Relaxed structures: TlAlPAs

Films of TlAlPAs with (11-20) faces were cut to different thicknesses. Each has the bulk's composition, and bare surfaces. Indices refer to the conventional cell of the ordered crystal (P3m1). The in-plane lattice was held at the bulk's, and all atoms relaxed.

TlAlPAs (P3m1), relaxed in r2SCAN (VASP):
{"group": "P3m1", "cell": {"a": 4.106, "c": 6.842}, "sites": [["Al", "1b", "1/3", "2/3", 0.0081], ["As", "1b", "1/3", "2/3", 0.6498], ["P", "1a", 0, 0, 0.1054], ["Tl", "1a", 0, 0, 0.4867]]}

The (11-20) surface of TlAlPAs (P3m1), 6.2 Å film, relaxed in r2SCAN (VASP):
12
Lattice="6.8424 0 0 0 7.1121 0 0 0 17.1009" pbc="T T F"
As 2.34 0.954 6.099
P 6.122 3.676 6.48
Tl 3.613 3.194 6.699
Al 0.161 1.58 6.978
Tl 3.258 0.126 8.55
P 6.022 0.055 8.55
As 2.339 4.718 8.55
Al 6.675 4.738 8.55
Al 0.161 1.58 10.123
Tl 3.613 3.194 10.401
P 6.122 3.676 10.621
As 2.34 0.954 11.002

The (11-20) surface of TlAlPAs (P3m1), 8.2 Å film, relaxed in r2SCAN (VASP):
16
Lattice="6.8424 0 0 0 7.1121 0 0 0 19.1513" pbc="T T F"
As 2.334 1.032 5.983
P 6.12 3.622 6.581
Tl 3.613 3.178 6.842
Al 0.23 1.564 7.083
Tl 3.384 0.048 8.272
P 6.048 0.027 8.564
As 2.355 4.732 8.611
Al 6.706 4.763 8.557
As 2.355 1.175 10.54
Al 6.706 1.207 10.594
P 6.048 3.583 10.587
Tl 3.384 3.605 10.879
Al 0.23 5.12 12.068
Tl 3.613 6.734 12.309
P 6.12 0.066 12.57
As 2.334 4.588 13.169

The (11-20) surface of TlAlPAs (P3m1), 10.3 Å film, relaxed in r2SCAN (VASP):
20
Lattice="6.8424 0 0 0 7.1121 0 0 0 21.2017" pbc="T T F"
As 2.338 0.966 6.019
P 6.15 3.624 6.598
Tl 3.652 3.128 6.722
Al 0.253 1.567 7.12
Tl 3.392 0.067 8.356
As 2.353 4.74 8.415
P 6.058 0.028 8.615
Al 6.719 4.763 8.592
As 2.369 1.17 10.601
Al 6.722 1.239 10.601
Tl 3.413 3.632 10.601
P 6.063 3.608 10.601
P 6.058 0.028 12.586
Al 6.719 4.763 12.61
Tl 3.392 0.067 12.846
As 2.353 4.74 12.787
Al 0.253 1.567 14.082
Tl 3.652 3.128 14.479
P 6.15 3.624 14.604
As 2.338 0.966 15.182

The (11-20) surface of TlAlPAs (P3m1), 12.3 Å film, relaxed in r2SCAN (VASP):
24
Lattice="6.8424 0 0 0 7.1121 0 0 0 23.2522" pbc="T T F"
As 2.332 0.991 5.952
P 6.15 3.607 6.654
Tl 3.642 3.129 6.758
Al 0.272 1.548 7.135
Tl 3.434 0.028 8.23
As 2.367 4.734 8.467
P 6.07 0.018 8.635
Al 6.731 4.759 8.634
As 2.368 1.187 10.437
Al 6.741 1.234 10.632
Tl 3.429 3.617 10.662
P 6.072 3.595 10.653
P 6.072 0.039 12.599
Tl 3.429 0.061 12.59
Al 6.741 4.79 12.62
As 2.368 4.743 12.815
Al 6.731 1.203 14.618
P 6.07 3.574 14.617
As 2.367 1.178 14.785
Tl 3.434 3.584 15.022
Al 0.272 5.104 16.118
Tl 3.642 6.685 16.494
P 6.15 0.051 16.598
As 2.332 4.548 17.3

The (11-20) surface of TlAlPAs (P3m1), 12.3 Å film, relaxed in PBEsol (VASP):
24
Lattice="6.8183 0 0 0 7.1027 0 0 0 23.2522" pbc="T T F"
As 2.342 0.99 5.953
P 6.145 3.615 6.658
Tl 3.651 3.107 6.793
Al 0.308 1.565 7.19
Tl 3.428 0.021 8.223
As 2.359 4.724 8.474
P 6.039 0.016 8.647
Al 6.693 4.754 8.653
As 2.349 1.183 10.415
Al 6.695 1.236 10.635
Tl 3.396 3.612 10.675
P 6.027 3.588 10.658
P 6.027 0.037 12.594
Tl 3.396 0.061 12.577
Al 6.695 4.787 12.617
As 2.349 4.734 12.837
Al 6.693 1.202 14.6
P 6.039 3.568 14.605
As 2.359 1.173 14.778
Tl 3.428 3.573 15.029
Al 0.308 5.117 16.062
Tl 3.651 6.658 16.459
P 6.145 0.064 16.595
As 2.342 4.541 17.299
